Crystal record: LuCoGe (Pnma)

The starting structure is Materials Project mp-1103331.

VASP relaxed the atoms and the lattice in PBE, with PBE PAW potentials (Co, Ge_d, Lu_3), a 520 eV cutoff, Gaussian smearing of 0.1 eV and 4×6×4 k-points along the computed cell's own vectors. The spins are collinear and spin–orbit coupling is left out, so no moment has an orbital part. An atom's moment is the part within a sphere round it, so the atoms' moments needn't add up to the cell's.

Computing times, on virtual CPUs of a shared server
Method | k-points | Work | Runs | Total CPU time
PBE (VASP) | 4×6×4 | 1 cell of 12 atoms, relaxed | 6 | 6.9 h
A total includes any relaxation, mostly from another method's geometry, and further runs for band edges, spin states, other properties or references, whose cells and meshes can differ.

The PBE formation energy is against the pure elements, each relaxed by the same method, and has no fitted corrections. In a test on known compounds, such values lay typically 0.05 eV per atom from measured enthalpies, and over 0.18 in one case of ten. It doesn't show whether the crystal is stable against other compounds.

Net spin moment of the 12-atom cell: PBE gives 0.00 μB
Formation energy: PBE gives −0.687 eV/atom
Volume: PBE gives 16.67 Å³ per atom

In PBE the state given has no atom with a moment of 0.1 μB or more, and no gap or one of under 0.1 eV. Its spins started with sizes of 2.5 μB on Co. The crystal was first relaxed from a start with parallel spins, and two other patterns of signs were then tried at that geometry. Both ended with much the same moments as the first. An order that wasn't tried may lie lower. The relaxation kept the symmetry of the atoms and their starting spins. Any distortions of under 0.02 Å were then averaged out.

The crystal is orthorhombic, Pnma (No. 62), with a = 6.731 Å, b = 4.175 Å, c = 7.117 Å. These and the sites are of the conventional cell, and the computed one has 12 atoms.

Element | Site | Position | Spin moment in PBE (μB)
Co | 4c | 0.3443, 1/4, 0.0646 | 0.00
Ge | 4c | 0.2060, 1/4, 0.3962 | 0.00
Lu | 4c | 0.0083, 1/4, 0.8016 | 0.00